Monoclinic InAl2GaBAs5 from first principles

This crystal was modelled from InAl2B2Sb5 (Imm2; itself made from GaAl4Sb5 by substitution) by replacing Sb by As, then replacing 50% of the B by Ga in an ordered pattern.

How was it computed?
HSE06: hybrid DFT (our DFT code), gave the structure
r2SCAN: meta-GGA DFT (our DFT code), relaxed for itself
r2SCAN+SOC: meta-GGA DFT (our DFT code), relaxed for itself

Computing times, on virtual CPUs of a shared AMD EPYC server
Method | k-points | One run
HSE06 (our DFT code) | 4×4×4 | 1.8 min on 2 CPUs
r2SCAN (our DFT code) | 6×6×6 | 3.1 min on 1 CPU
r2SCAN+SOC (our DFT code) | 6×6×6 | 3.5 min on 4 CPUs
TM (VASP) | 6×6×6 | not given
PBE0 (our DFT code) | 4×4×4 | 2.1 min on 2 CPUs
One run is the wall time to compute the 10-atom cell from scratch, at fixed geometry with those k-points, plus any analysis of its bands, orbitals and charges, which differs between methods. Semilocal runs correct the energies, forces and stresses of HSE06 (our DFT code) and PBE0 (our DFT code) for a coarse k-mesh, and a single run's time leaves them out.

The HSE06 k-mesh is coarse, which can put its gap about 0.05 eV off.

Where are the atoms?
The crystal is monoclinic (Cm). Its primitive cell in POSCAR format:
InAl2GaBAs5
1.0
-3.9194 0 0
0 -0.0028 -5.5832
1.9597 -9.9496 -2.7967
Ga B Al In As
1 1 2 1 5
Direct
0.7895 0.2137 0.5791
0.2027 0.8155 0.4054
0.392 0.6005 0.784
0.6097 0.3962 0.2195
0.0061 0.9929 0.0123
0.5001 0.6998 0.0002
0.8931 0.345 0.7862
0.2879 0.9494 0.5759
0.6997 0.6118 0.3995
0.119 0.1252 0.238

What does the calculation predict?
Method | Band gap (eV) | Formation energy (eV/atom) | Volume per atom (Å³) | Harmonic-mean electron mass (m_e)
HSE06 | 1.27 | −0.321 | 21.77 | n/a
r2SCAN | 0.91 | −0.329 | 21.79 | 0.341
r2SCAN+SOC | 0.87 | −0.331 | 21.78 | 0.341

In HSE06 the gap is nearly direct. PBE0 typically makes a semiconductor's gap 0.5 eV too wide. The hybrid PBE0 in our DFT code disagrees on the band gap, giving 1.94 eV. LDA in the program GPAW disagrees on the band gap, giving 0.48 eV.

What is known of its stability?
At 0 K, HSE06 finds no imaginary vibration at the zone centre. Its HSE06 energy of mixing from InAl2B2As5 and InAl2Ga2As5 in the Imm2 structure is +18 meV/atom.